Relaxed structures: KHfO3

In KHfO3, every Hf atom was replaced by Ti or Zr. Each began in the structure of KHfO3, and the atoms and the lattice relaxed within its symmetry.

KHfO3 (C2/m), relaxed in rev-vdW-DF2 (VASP):
{"group": "C2/m", "cell": {"a": 10.97, "b": 4.131, "c": 7.191, "beta": 119.82}, "sites": [["Hf", "4i", 0.1158, 0.5, 0.9322], ["K", "4i", 0.1331, 0, 0.4543], ["O", "4i", 0.0664, 0.5, 0.6038], ["O", "4i", 0.1003, 0.5, 0.1982], ["O", "4i", 0.1598, 0, 0.9427]]}

KHfO3 (C2/m), relaxed in r2SCAN-L (VASP):
{"group": "C2/m", "cell": {"a": 10.948, "b": 4.125, "c": 7.197, "beta": 119.8}, "sites": [["Hf", "4i", 0.1156, 0.5, 0.9321], ["K", "4i", 0.133, 0, 0.4544], ["O", "4i", 0.0671, 0.5, 0.6045], ["O", "4i", 0.1001, 0.5, 0.1975], ["O", "4i", 0.1599, 0, 0.9422]]}

KHfO3 (C2/m), relaxed in HSEsol+SOC (our DFT code):
{"group": "C2/m", "cell": {"a": 10.965, "b": 4.086, "c": 7.132, "beta": 119.82}, "sites": [["Hf", "4i", 0.115, 0.5, 0.9311], ["K", "4i", 0.1333, 0, 0.4584], ["O", "4i", 0.0631, 0.5, 0.6014], ["O", "4i", 0.0995, 0.5, 0.1976], ["O", "4i", 0.161, 0, 0.9408]]}

KHfO3 (C2/m), relaxed in vdW-DF-cx (SIESTA):
{"group": "C2/m", "cell": {"a": 10.954, "b": 4.146, "c": 7.153, "beta": 119.68}, "sites": [["Hf", "4i", 0.1161, 0.5, 0.9327], ["K", "4i", 0.1321, 0, 0.4522], ["O", "4i", 0.0674, 0.5, 0.6029], ["O", "4i", 0.1, 0.5, 0.1997], ["O", "4i", 0.1596, 0, 0.9429]]}

KTiO3 (C2/m), unstable to distortion according to a learned potential, relaxed in r2SCAN-L (VASP):
{"group": "C2/m", "cell": {"a": 10.118, "b": 4.08, "c": 6.833, "beta": 118.41}, "sites": [["K", "4i", 0.1288, 0, 0.4312], ["O", "4i", 0.0718, 0.5, 0.6062], ["O", "4i", 0.1014, 0.5, 0.1905], ["O", "4i", 0.1589, 0, 0.9482], ["Ti", "4i", 0.122, 0.5, 0.939]]}

KTiO3 (C2/m), unstable to distortion according to a learned potential, relaxed in HSEsol+SOC (our DFT code):
{"group": "C2/m", "cell": {"a": 10.029, "b": 4.013, "c": 6.727, "beta": 118.25}, "sites": [["K", "4i", 0.1297, 0, 0.4343], ["O", "4i", 0.0685, 0.5, 0.6037], ["O", "4i", 0.1008, 0.5, 0.1891], ["O", "4i", 0.1598, 0, 0.9471], ["Ti", "4i", 0.1214, 0.5, 0.9379]]}

KTiO3 (C2/m), unstable to distortion according to a learned potential, relaxed in vdW-DF-cx (SIESTA):
{"group": "C2/m", "cell": {"a": 10.052, "b": 4.096, "c": 6.78, "beta": 118.26}, "sites": [["K", "4i", 0.1286, 0, 0.4283], ["O", "4i", 0.0724, 0.5, 0.6047], ["O", "4i", 0.1017, 0.5, 0.1925], ["O", "4i", 0.1579, 0, 0.9488], ["Ti", "4i", 0.1224, 0.5, 0.9387]]}

KZrO3 (C2/m), relaxed in rev-vdW-DF2 (VASP):
{"group": "C2/m", "cell": {"a": 11.121, "b": 4.166, "c": 7.231, "beta": 119.9}, "sites": [["K", "4i", 0.1322, 0, 0.4555], ["O", "4i", 0.0649, 0.5, 0.6032], ["O", "4i", 0.1003, 0.5, 0.1992], ["O", "4i", 0.1599, 0, 0.9419], ["Zr", "4i", 0.1162, 0.5, 0.9334]]}

KZrO3 (C2/m), relaxed in r2SCAN-L (VASP):
{"group": "C2/m", "cell": {"a": 11.112, "b": 4.163, "c": 7.241, "beta": 119.88}, "sites": [["K", "4i", 0.1319, 0, 0.4557], ["O", "4i", 0.0654, 0.5, 0.6037], ["O", "4i", 0.1001, 0.5, 0.1985], ["O", "4i", 0.16, 0, 0.9413], ["Zr", "4i", 0.1161, 0.5, 0.9334]]}

KZrO3 (C2/m), relaxed in HSEsol+SOC (our DFT code):
{"group": "C2/m", "cell": {"a": 11.058, "b": 4.103, "c": 7.154, "beta": 119.8}, "sites": [["K", "4i", 0.1324, 0, 0.4592], ["O", "4i", 0.0615, 0.5, 0.6016], ["O", "4i", 0.0993, 0.5, 0.1973], ["O", "4i", 0.1612, 0, 0.94], ["Zr", "4i", 0.1155, 0.5, 0.9322]]}

KZrO3 (C2/m), relaxed in vdW-DF-cx (SIESTA):
{"group": "C2/m", "cell": {"a": 11.079, "b": 4.178, "c": 7.186, "beta": 119.76}, "sites": [["K", "4i", 0.1309, 0, 0.4524], ["O", "4i", 0.0658, 0.5, 0.6025], ["O", "4i", 0.1, 0.5, 0.2004], ["O", "4i", 0.1595, 0, 0.9419], ["Zr", "4i", 0.1168, 0.5, 0.934]]}

KTiO3 (C2/m), held on the lattice of KHfO3, relaxed in HSE06 (our DFT code):
{"group": "C2/m", "cell": {"a": 11.065, "b": 4.116, "c": 7.209, "beta": 119.7}, "sites": [["K", "4i", 0.1214, 0, 0.4359], ["O", "4i", 0.0611, 0.5, 0.6069], ["O", "4i", 0.1105, 0.5, 0.1733], ["O", "4i", 0.1702, 0, 0.946], ["Ti", "4i", 0.1328, 0.5, 0.9516]]}

KTiO3 (C2/m), held on the lattice of KHfO3, relaxed in PBEsol (our DFT code):
{"group": "C2/m", "cell": {"a": 11.004, "b": 4.111, "c": 7.154, "beta": 119.81}, "sites": [["K", "4i", 0.1213, 0, 0.4345], ["O", "4i", 0.0623, 0.5, 0.607], ["O", "4i", 0.1041, 0.5, 0.178], ["O", "4i", 0.1691, 0, 0.9484], ["Ti", "4i", 0.1279, 0.5, 0.9491]]}

KTiO3 (C2/m), held on the lattice of KHfO3, relaxed in r2SCAN (our DFT code):
{"group": "C2/m", "cell": {"a": 11.002, "b": 4.124, "c": 7.199, "beta": 119.77}, "sites": [["K", "4i", 0.1223, 0, 0.4365], ["O", "4i", 0.0626, 0.5, 0.6078], ["O", "4i", 0.1051, 0.5, 0.177], ["O", "4i", 0.1689, 0, 0.9479], ["Ti", "4i", 0.1283, 0.5, 0.9498]]}

KTiO3 (C2/m), held on the lattice of KHfO3, relaxed in r2SCAN-L (VASP):
{"group": "C2/m", "cell": {"a": 10.948, "b": 4.125, "c": 7.197, "beta": 119.81}, "sites": [["K", "4i", 0.1232, 0, 0.4366], ["O", "4i", 0.0652, 0.5, 0.6093], ["O", "4i", 0.1018, 0.5, 0.1793], ["O", "4i", 0.1681, 0, 0.9499], ["Ti", "4i", 0.1257, 0.5, 0.9484]]}

KTiO3 (C2/m), held on the lattice of KHfO3, relaxed in HSEsol+SOC (our DFT code):
{"group": "C2/m", "cell": {"a": 10.965, "b": 4.086, "c": 7.133, "beta": 119.82}, "sites": [["K", "4i", 0.1219, 0, 0.4381], ["O", "4i", 0.061, 0.5, 0.6072], ["O", "4i", 0.1069, 0.5, 0.1752], ["O", "4i", 0.1699, 0, 0.9472], ["Ti", "4i", 0.1296, 0.5, 0.9497]]}

KTiO3 (C2/m), held on the lattice of KHfO3, relaxed in vdW-DF-cx (SIESTA):
{"group": "C2/m", "cell": {"a": 10.954, "b": 4.146, "c": 7.153, "beta": 119.68}, "sites": [["K", "4i", 0.1225, 0, 0.4338], ["O", "4i", 0.0653, 0.5, 0.6079], ["O", "4i", 0.1019, 0.5, 0.1804], ["O", "4i", 0.1682, 0, 0.9498], ["Ti", "4i", 0.1261, 0.5, 0.9482]]}
